Relaxed structures: LuVO4

A uniaxial stress strained LuVO4 along [001]. Positive strain is tensile. The atoms and the rest of the lattice relaxed, so that the only stress is the imposed one.

LuVO4 (I41/amd), relaxed in PBE:
{"group": "I4_1/amd", "origin": 2, "cell": {"a": 7.093, "c": 6.256}, "sites": [["Lu", "4b", 0, 0.25, 0.375], ["O", "16h", 0, 0.0634, 0.6998], ["V", "4a", 0, 0.25, 0.875]]}

LuVO4 (I41/amd), +1.5% uniaxial strain along [001], relaxed in PBE:
{"group": "I4_1/amd", "origin": 2, "cell": {"a": 7.061, "c": 6.35}, "sites": [["Lu", "4b", 0, 0.25, 0.375], ["O", "16h", 0, 0.0631, 0.7011], ["V", "4a", 0, 0.25, 0.875]]}

LuVO4 (I41/amd), +1.5% uniaxial strain along [001], relaxed in r2SCAN:
{"group": "I4_1/amd", "origin": 2, "cell": {"a": 6.986, "c": 6.308}, "sites": [["Lu", "4b", 0, 0.25, 0.375], ["O", "16h", 0, 0.0629, 0.7007], ["V", "4a", 0, 0.25, 0.875]]}

LuVO4 (I41/amd), +3% uniaxial strain along [001], relaxed in PBE:
{"group": "I4_1/amd", "origin": 2, "cell": {"a": 7.03, "c": 6.444}, "sites": [["Lu", "4b", 0, 0.25, 0.375], ["O", "16h", 0, 0.0626, 0.7025], ["V", "4a", 0, 0.25, 0.875]]}

LuVO4 (I41/amd), +3% uniaxial strain along [001], relaxed in r2SCAN:
{"group": "I4_1/amd", "origin": 2, "cell": {"a": 6.957, "c": 6.401}, "sites": [["Lu", "4b", 0, 0.25, 0.375], ["O", "16h", 0, 0.0625, 0.702], ["V", "4a", 0, 0.25, 0.875]]}

LuVO4 (I41/amd), +4.5% uniaxial strain along [001], relaxed in PBE:
{"group": "I4_1/amd", "origin": 2, "cell": {"a": 7.0, "c": 6.538}, "sites": [["Lu", "4b", 0, 0.25, 0.375], ["O", "16h", 0, 0.0619, 0.7042], ["V", "4a", 0, 0.25, 0.875]]}

LuVO4 (I41/amd), +4.5% uniaxial strain along [001], relaxed in r2SCAN:
{"group": "I4_1/amd", "origin": 2, "cell": {"a": 6.928, "c": 6.495}, "sites": [["Lu", "4b", 0, 0.25, 0.375], ["O", "16h", 0, 0.062, 0.7036], ["V", "4a", 0, 0.25, 0.875]]}

LuVO4 (I41/amd), +4.5% uniaxial strain along [001], other dimensions held, relaxed in PBE:
{"group": "I4_1/amd", "origin": 2, "cell": {"a": 7.093, "c": 6.538}, "sites": [["Lu", "4b", 0, 0.25, 0.375], ["O", "16h", 0, 0.0633, 0.7042], ["V", "4a", 0, 0.25, 0.875]]}

LuVO4 (I41/amd), +4.5% uniaxial strain along [001], other dimensions held, relaxed in r2SCAN:
{"group": "I4_1/amd", "origin": 2, "cell": {"a": 7.016, "c": 6.495}, "sites": [["Lu", "4b", 0, 0.25, 0.375], ["O", "16h", 0, 0.0632, 0.7036], ["V", "4a", 0, 0.25, 0.875]]}
